Computed properties of Sc2Hf2Pd9Pt3 (Cm)

Sc2Hf2Pd9Pt3 was built from ScHfPt6 (P4/mmm) by replacing 75% of the Pt by Pd in an ordered pattern, then rearranging the Pt and Pd atoms into a pattern of space group Cm.

Structure relaxed by r2SCAN in the program VASP. Relaxed separately: PBEsol (Quantum ESPRESSO) and the machine-learned potential PET-OMat-S.

Computing times, on virtual CPUs of a shared Intel Xeon server
Method | k-points | One run
r2SCAN (VASP) | 6×6×6 | not given
PBEsol (Quantum ESPRESSO) | 6×6×6 | 10 min on 16 CPUs
r2SCAN-L (VASP) | 6×6×6 | not given
PET-OMat-S | n/a | under 1 s on 1 CPU
One run is the wall time to compute the 16-atom cell from scratch, at fixed geometry with those k-points, plus any analysis of its bands, orbitals and charges, which differs between methods.

The density of states is a broadened average over interpolated bands, and can be 20% or more from the value at the Fermi level itself. The k-mesh alone can make changes of about 3% in the density of states, so its trend here is hardly resolved.

Property | Method and value
Formation energy (eV/atom) | r2SCAN gives −0.985, PBEsol gives −0.969, PET-OMat-S gives −0.946
Volume per atom (Å³) | r2SCAN gives 15.79, PBEsol gives 15.42, PET-OMat-S gives 16.11
Bulk modulus (GPa) | PET-OMat-S gives 171
Density of states within 0.4 eV of E_F (states/eV per atom) | r2SCAN gives 0.46, PBEsol gives 0.48

It has no band gap in r2SCAN, and the states at the Fermi level are mainly Pd d and Pt d.

At 0 K, PET-OMat-S finds no imaginary vibration in a supercell of 64 atoms.

The crystal is monoclinic (Cm). Its primitive cell in fractional coordinates:
a, b, c = 5.625, 5.625, 8.922 Å; α, β, γ = 108.4°, 108.4°, 90.01°
Sc 0.9989 0.0007 0
Sc 0.5007 0.4989 0
Hf 0.2519 0.2487 0.5002
Hf 0.7487 0.7519 0.5002
Pt 0.9989 0.4989 0.9984
Pt 0.2499 0.7499 0.5017
Pt 0.6241 0.1241 0.7472
Pd 0.501 0.001 0.0019
Pd 0.7499 0.2499 0.4978
Pd 0.3751 0.8751 0.2509
Pd 0.8771 0.3771 0.2536
Pd 0.1235 0.6235 0.7477
Pd 0.8768 0.8757 0.2524
Pd 0.3757 0.3768 0.2524
Pd 0.1237 0.1242 0.7477
Pd 0.6242 0.6237 0.7477